Relaxed structures: Zn2SiGeN4

In Zn2SiGeN4, every N atom was replaced by P, As or Sb. Each began in the structure of Zn2SiGeN4, and the atoms and the lattice relaxed within its symmetry.

Zn2SiGeN4 (Pc), relaxed in r2SCAN (VASP):
{"group": "Pc", "cell": {"a": 5.111, "b": 5.343, "c": 8.135, "beta": 128.79}, "sites": [["Ge", "2a", 0.6261, 0.1751, 0.6258], ["N", "2a", 0.2323, 0.3111, 0.391], ["N", "2a", 0.5497, 0.1583, 0.1509], ["N", "2a", 0.7571, 0.3642, 0.8589], ["N", "2a", 0.9634, 0.1891, 0.5997], ["Si", "2a", 0.8754, 0.324, 0.375], ["Zn", "2a", 0.1246, 0.1706, 0.1242], ["Zn", "2a", 0.3736, 0.3374, 0.8746]]}

Zn2SiGeP4 (Pc), relaxed in PBEsol (VASP):
{"group": "Pc", "cell": {"a": 6.23, "b": 6.502, "c": 9.817, "beta": 129.33}, "sites": [["Ge", "2a", 0.627, 0.1732, 0.6267], ["P", "2a", 0.2382, 0.3247, 0.375], ["P", "2a", 0.5098, 0.166, 0.1303], ["P", "2a", 0.7543, 0.347, 0.8754], ["P", "2a", 0.9962, 0.1755, 0.6197], ["Si", "2a", 0.8734, 0.3265, 0.3739], ["Zn", "2a", 0.1259, 0.1641, 0.1235], ["Zn", "2a", 0.3772, 0.3403, 0.8756]]}

Zn2SiGeP4 (Pc), relaxed in LDA (CP2K):
{"group": "Pc", "cell": {"a": 6.182, "b": 6.445, "c": 9.736, "beta": 129.37}, "sites": [["Ge", "2a", 0.6268, 0.1732, 0.6266], ["P", "2a", 0.2388, 0.3249, 0.3751], ["P", "2a", 0.5096, 0.1654, 0.1301], ["P", "2a", 0.754, 0.3466, 0.8751], ["P", "2a", 0.9957, 0.1753, 0.62], ["Si", "2a", 0.8735, 0.3264, 0.374], ["Zn", "2a", 0.126, 0.1642, 0.1234], ["Zn", "2a", 0.3776, 0.3398, 0.8757]]}

Zn2SiGeAs4 (Pc), relaxed in PBEsol (VASP):
{"group": "Pc", "cell": {"a": 6.504, "b": 6.797, "c": 10.251, "beta": 129.34}, "sites": [["As", "2a", 0.2389, 0.3253, 0.3734], ["As", "2a", 0.5059, 0.1671, 0.1279], ["As", "2a", 0.7547, 0.3453, 0.8775], ["As", "2a", 0.9996, 0.1749, 0.6215], ["Ge", "2a", 0.6273, 0.1729, 0.6271], ["Si", "2a", 0.8731, 0.3268, 0.3736], ["Zn", "2a", 0.1257, 0.1627, 0.1235], ["Zn", "2a", 0.3769, 0.3414, 0.8756]]}

Zn2SiGeAs4 (Pc), relaxed in LDA (CP2K):
{"group": "Pc", "cell": {"a": 6.447, "b": 6.733, "c": 10.158, "beta": 129.36}, "sites": [["As", "2a", 0.2397, 0.3253, 0.3735], ["As", "2a", 0.5054, 0.1664, 0.1275], ["As", "2a", 0.7546, 0.3444, 0.8772], ["As", "2a", 0.9991, 0.175, 0.622], ["Ge", "2a", 0.627, 0.173, 0.6269], ["Si", "2a", 0.8731, 0.3267, 0.3736], ["Zn", "2a", 0.126, 0.1622, 0.1236], ["Zn", "2a", 0.3772, 0.3413, 0.8756]]}

Zn2SiGeSb4 (Pc), relaxed in PBEsol (VASP):
{"group": "Pc", "cell": {"a": 7.024, "b": 7.358, "c": 11.063, "beta": 129.39}, "sites": [["Ge", "2a", 0.6286, 0.173, 0.6281], ["Sb", "2a", 0.0044, 0.1711, 0.6243], ["Sb", "2a", 0.2422, 0.3289, 0.3718], ["Sb", "2a", 0.4982, 0.1667, 0.1235], ["Sb", "2a", 0.7545, 0.3427, 0.8806], ["Si", "2a", 0.8724, 0.3269, 0.3726], ["Zn", "2a", 0.1257, 0.1632, 0.124], ["Zn", "2a", 0.376, 0.3398, 0.8751]]}

Zn2SiGeSb4 (Pc), relaxed in LDA (CP2K):
{"group": "Pc", "cell": {"a": 6.961, "b": 7.286, "c": 10.959, "beta": 129.41}, "sites": [["Ge", "2a", 0.6284, 0.1727, 0.628], ["Sb", "2a", 0.0038, 0.171, 0.6243], ["Sb", "2a", 0.2426, 0.329, 0.372], ["Sb", "2a", 0.4983, 0.1667, 0.1236], ["Sb", "2a", 0.7543, 0.3422, 0.8803], ["Si", "2a", 0.8725, 0.3271, 0.3727], ["Zn", "2a", 0.126, 0.1635, 0.124], ["Zn", "2a", 0.3762, 0.3395, 0.8751]]}
